Relaxed structures from a DFT study of F on S's site in MoS2 (P63/mmc)

They can include metastable forms and reference structures, such as a clean host or a free molecule. Learned potentials proposed many of the starting structures, and made any amorphous part.

A periodic cell (FMo18S35, net moment 1 μB), relaxed in DD-RSH-CAM:
54
Lattice="9.5196 0 0 4.7598 8.2442 0 0 0 12.4361" pbc="T T T"
S 1.591 0.914 1.572
S 4.764 0.914 1.576
S 7.936 0.914 1.574
S 3.176 3.664 1.576
S 6.35 3.664 1.575
S 9.524 3.665 1.574
S 4.762 6.412 1.576
S 7.938 6.411 1.577
S 11.11 6.411 1.577
Mo 3.17 1.83 3.108
Mo 6.345 1.83 3.109
Mo 9.518 1.831 3.105
Mo 4.757 4.579 3.109
Mo 7.932 4.578 3.109
Mo 11.103 4.578 3.11
Mo 6.344 7.328 3.109
Mo 9.518 7.327 3.11
Mo 12.691 7.328 3.11
S 1.587 0.918 4.642
S 4.762 0.917 4.642
S 7.939 0.918 4.643
S 3.175 3.663 4.643
S 6.349 3.664 4.642
S 9.523 3.66 4.643
S 4.763 6.414 4.643
S 7.935 6.412 4.642
S 11.11 6.412 4.644
S 3.129 1.822 7.807
S 6.342 1.842 7.773
S 4.761 4.58 7.786
S 7.923 4.578 7.767
S 11.094 4.556 7.766
S 9.503 7.335 7.77
S 6.333 7.373 7.802
S 12.708 7.354 7.767
F 9.263 1.984 7.995
Mo 4.773 0.925 9.31
Mo 7.936 0.944 9.291
Mo 3.165 3.67 9.31
Mo 6.364 3.662 9.317
Mo 9.501 3.658 9.293
Mo 4.758 6.427 9.309
Mo 7.934 6.402 9.314
Mo 11.108 6.415 9.277
Mo 1.672 0.866 9.44
S 6.371 1.814 10.845
S 9.535 1.823 10.824
S 4.757 4.586 10.843
S 7.965 4.573 10.845
S 11.072 4.583 10.821
S 9.528 7.322 10.828
S 12.671 7.358 10.819
S 3.232 1.855 10.897
S 6.361 7.267 10.898
